Crystal record: Mo2NiPd11Zn2 (I4/mmm)

This crystal was built from MoPd6Zn (P4/mmm) by replacing 8.33% of the Pd by Ni in an ordered pattern.

Method
We optimised the atoms and lattice with plane-wave r2SCAN in VASP, keeping the symmetry. For comparison we relaxed it with PBEsol (VASP), the machine-learned potential PET-OMat-S and BEEF-vdW (VASP).

Computing times, on virtual CPUs of a shared Intel Xeon server
Method | k-points | One run
r2SCAN (VASP) | 6×6×6 | 3.3 min on 16 CPUs
PBEsol (VASP) | 6×6×6 | 1.9 min on 6 CPUs
BEEF-vdW (VASP) | 6×6×6 | 3.1 min on 8 CPUs
PET-OMat-S | n/a | under 1 s on 1 CPU
One run is the wall time to compute the 16-atom cell from scratch, at fixed geometry with those k-points, plus any analysis of its bands, orbitals and charges, which differs between methods.

The properties listed below are for a state with no moment on Ni. BEEF-vdW is a GGA with nonlocal correlation for dispersion forces, fitted with surface chemistry in mind. The density of states is a broadened average over interpolated bands, and can be 20% or more from the value at the Fermi level itself.

Structure
The crystal is tetragonal (I4/mmm). Its primitive cell in extended XYZ format, in Å:
16
Lattice="-3.863 3.863 0 -3.863 -3.863 0 3.863 0 7.7649" pbc="T T T"
Zn 0 0 3.882
Zn -3.863 0 3.882
Mo 0 0 0
Mo -3.863 0 0
Ni -1.931 -1.931 0
Pd -1.931 1.931 0
Pd -1.931 -1.931 3.898
Pd -1.931 1.931 3.867
Pd -3.841 -1.931 1.873
Pd -3.885 1.931 1.873
Pd -0.022 1.931 5.891
Pd 0.022 -1.931 5.891
Pd -5.794 0.022 1.873
Pd -1.931 -0.022 1.873
Pd 1.931 -0.022 5.891
Pd -1.931 0.022 5.891

Properties
Method | Formation energy (eV/atom) | Volume per atom (Å³) | Bulk modulus (GPa) | Density of states within 0.4 eV of E_F (states/eV per atom)
r2SCAN | −0.220 | 14.48 | n/a | 0.58
PBEsol | −0.243 | 14.15 | n/a | 0.63
PET-OMat-S | −0.234 | 14.79 | 169 | n/a
BEEF-vdW | −0.203 | 15.15 | n/a | 0.70

It has no band gap in r2SCAN, and the states at the Fermi level are mainly Mo d and Pd d.

Stability
At 0 K, PET-OMat-S finds no imaginary vibration in a supercell of 64 atoms.